MgNiCuZn (F-43m)

The starting structure is a calculated one from the Open Quantum Materials Database.

The geometry is from r2SCAN (our DFT code, 500 eV cutoff) under symmetry constraints. Values from the hybrid HSE06 (our DFT code), PBEsol (our DFT code) and the machine-learned potential PET-OMat-S follow a separate relaxation.

Computing times, on virtual CPUs of a shared Intel Xeon server
Method | k-points | One run
r2SCAN (our DFT code) | 10×10×10 | 50 s on 1 CPU
r2SCAN (GPAW) | 10×10×10 | not given
PBEsol (our DFT code) | 10×10×10 | 25 s on 1 CPU
TM (VASP) | 10×10×10 | not given
SCAN (GPAW) | 10×10×10 | not given
HSE06 (our DFT code) | 8×8×8 | 64 s on 2 CPUs
PET-OMat-S | n/a | under 1 s on 1 CPU
One run is the wall time to compute the 4-atom cell from scratch, at fixed geometry with those k-points, plus any analysis of its bands, orbitals and charges, which differs between methods.

The properties listed below are for a state with no moment on Ni. The Fermi velocity is from interpolated bands, which at times puts it 10 to 20% too low. HSE06 tends to make a metal's bands too wide and its moments too large, so a GGA is often nearer to measurement. The density of states is a broadened average over interpolated bands, and can be 20% or more from the value at the Fermi level itself. The k-mesh alone can make changes of about 3% in the density of states, so its trend here is hardly resolved.

The crystal is cubic (F-43m). Its primitive cell in extended XYZ format, in Å:
4
Lattice="0 2.9599 2.9599 2.9599 0 2.9599 2.9599 2.9599 0" pbc="T T T"
Mg 0 0 0
Ni 4.44 4.44 4.44
Cu 1.48 1.48 1.48
Zn 2.96 2.96 2.96

Property | Method and value
Formation energy (eV/atom) | r2SCAN gives −0.117, HSE06 gives −0.151, PBEsol gives −0.129, PET-OMat-S gives −0.149
Volume per atom (Å³) | r2SCAN gives 12.97, HSE06 gives 13.36, PBEsol gives 12.86, PET-OMat-S gives 13.40
Bulk modulus (GPa) | HSE06 gives 102, PBEsol gives 116, PET-OMat-S gives 102
Density of states at E_F (states/eV per atom) | r2SCAN gives 0.40, HSE06 gives 0.32, PBEsol gives 0.41
Shear modulus (GPa) | HSE06 gives 36, PBEsol gives 36, PET-OMat-S gives 28
Highest phonon at Γ (cm⁻¹) | r2SCAN gives 315, HSE06 gives 297, PBEsol gives 314, PET-OMat-S gives 300
Mean Fermi velocity (10⁵ m/s) | r2SCAN gives 8.1, HSE06 gives 10.5, PBEsol gives 7.9

It has no band gap in r2SCAN. It has none in HSE06 either. Local-orbital LDA in the program SIESTA disagrees on the shear modulus, giving 53 GPa.

At 0 K, r2SCAN finds no imaginary vibration at the zone centre.